Relaxed structures: HfZrSeS3O2

The amount of As in a sheet of strained HfZrSeS3O2 was varied, by putting it in place of one O atom (next to 1 S) in cells of 32 and 16 atoms. In each cell the atoms relaxed at a fixed lattice.

A sheet of HfZrSeS3O2, under -2% of biaxial strain in its plane, relaxed in PBE (VASP):
8
Lattice="3.4576 0 0 0 4.9339 0 0 0 18.8809" pbc="T T F"
S 0 0.95 6.21
O 0 2.596 6.779
Zr 1.729 1.802 7.885
S 1.729 4.258 8.837
S 0 1.799 9.855
Hf 0 4.285 10.78
O 1.729 0.14 11.833
Se 1.729 3.296 12.572

As substituting for O (next to 1 S) in a sheet of HfZrSeS3O2, under -2% of biaxial strain in its plane, 12.5% As, spin-polarized, relaxed in PBE (VASP):
32
Lattice="6.9151 4.9339 0 -6.9151 4.9339 0 0 0 18.8809" pbc="T T F"
As 0 3.049 6.249
S -3.421 5.861 6.203
S 0 5.919 6.156
S 3.421 5.861 6.203
S 0 0.785 6.257
O -3.533 2.572 6.781
O 3.533 2.572 6.781
O 0 7.542 6.863
Zr -1.776 1.788 7.867
Zr 1.776 1.788 7.867
Zr -1.713 6.716 7.896
Zr 1.713 6.716 7.896
S -5.181 4.245 8.85
S -1.733 4.245 8.852
S 1.733 4.245 8.852
S 5.181 4.245 8.85
S 0 1.803 9.832
S -3.437 6.728 9.893
S 0 6.723 9.91
S 3.437 6.728 9.893
Hf -3.458 4.275 10.806
Hf 0 4.261 10.799
Hf 3.458 4.275 10.806
Hf 0 9.223 10.786
O -5.192 5.087 11.842
O 5.192 5.087 11.842
O -1.727 5.039 11.872
O 1.727 5.039 11.872
Se -1.728 3.252 12.588
Se 1.728 3.252 12.588
Se -1.723 8.264 12.625
Se 1.723 8.264 12.625

As substituting for O (next to 1 S) in a sheet of HfZrSeS3O2, under -2% of biaxial strain in its plane, 25% As, spin-polarized, relaxed in PBE (VASP):
16
Lattice="-3.4576 4.9339 0 -3.4576 -4.9339 0 0 0 18.8809" pbc="T T F"
S -3.458 0.973 6.146
As -3.458 -1.914 6.24
S -3.458 -4.168 6.277
O -3.458 2.59 6.841
Zr -5.149 1.765 7.897
Zr -1.766 1.765 7.897
S -5.186 -0.708 8.863
S -1.729 -0.708 8.863
S -3.458 -3.142 9.881
S -3.458 1.785 9.934
Hf -3.458 -0.672 10.821
Hf -3.458 4.271 10.822
O -5.189 0.121 11.876
O -1.726 0.121 11.876
Se -5.186 -1.648 12.633
Se -1.729 -1.648 12.633
